Relaxed structures: AgGaS2

The outermost plane of S on both faces of a (110) film of AgGaS2 was replaced by O, Se or Te. The film has 16 atoms in its cell. They relaxed, at the in-plane lattice that an earlier step gave it.

A (110) film of AgGaS2, about 8 Å thick (on the ordered crystal's own axes), relaxed in PBE:
16
Lattice="6.6995 0 0 -1.7236 6.4739 0 0 0 19.4191" pbc="T T F"
S 1.194 3.931 6.133
S 5.766 0.873 6.761
Ag 1.824 6.126 7.052
Ga -0.513 3.081 7.204
Ag 2.219 3.284 8.347
S 4.731 4.091 8.645
Ga 4.914 6.425 8.675
S 2.124 0.712 8.868
S 5.473 0.712 10.551
Ga 1.564 6.425 10.744
S 1.381 4.091 10.774
Ag 5.569 3.284 11.072
Ga 2.836 3.081 12.215
Ag -1.526 6.126 12.367
S 2.417 0.873 12.658
S 4.544 3.931 13.286

A (110) film of AgGaS2, about 8 Å thick (on the ordered crystal's own axes), with O for the outermost S, relaxed in PBE:
16
Lattice="6.6995 0 0 -1.7236 6.4739 0 0 0 20.1529" pbc="T T F"
S 5.82 0.953 7.108
O 1.046 3.968 7.211
Ag 1.995 6.012 7.423
Ga -0.463 3.155 7.618
S 4.586 4.163 8.826
Ga 4.923 6.458 9.03
Ag 2.181 3.173 9.102
S 2.17 0.643 9.195
S 5.52 0.643 10.958
Ag 5.53 3.173 11.051
Ga 1.573 6.458 11.123
S 1.236 4.163 11.327
Ga 2.887 3.155 12.535
Ag -1.354 6.012 12.73
O 4.396 3.968 12.942
S 2.471 0.953 13.045

A (110) film of AgGaS2, about 8 Å thick (on the ordered crystal's own axes), with Se for the outermost S, relaxed in PBE:
16
Lattice="6.6995 0 0 -1.7236 6.4739 0 0 0 20.1529" pbc="T T F"
Se 1.234 3.93 6.32
S 5.769 0.855 7.131
Ag 1.806 6.167 7.426
Ga -0.518 3.065 7.568
Ag 2.206 3.305 8.691
S 4.738 4.076 9.029
Ga 4.911 6.411 9.046
S 2.113 0.715 9.243
S 5.463 0.715 10.91
S 1.388 4.076 11.124
Ga 1.561 6.411 11.107
Ag 5.555 3.305 11.462
Ga 2.832 3.066 12.585
Ag -1.544 6.167 12.726
S 2.42 0.855 13.022
Se 4.584 3.93 13.832

A (110) film of AgGaS2, about 8 Å thick (on the ordered crystal's own axes), with Te for the outermost S, relaxed in PBE:
16
Lattice="6.6995 0 0 -1.7236 6.4739 0 0 0 20.1529" pbc="T T F"
Te 1.289 3.946 6.078
S 5.774 0.831 7.14
Ag 1.775 6.223 7.414
Ga -0.534 3.045 7.564
Ag 2.202 3.322 8.634
S 4.745 4.052 9.062
Ga 4.907 6.388 9.054
S 2.101 0.716 9.251
S 5.45 0.716 10.902
S 1.396 4.052 11.091
Ga 1.557 6.388 11.099
Ag 5.552 3.322 11.519
Ga 2.815 3.045 12.589
Ag -1.575 6.223 12.739
S 2.424 0.831 13.013
Te 4.639 3.946 14.075
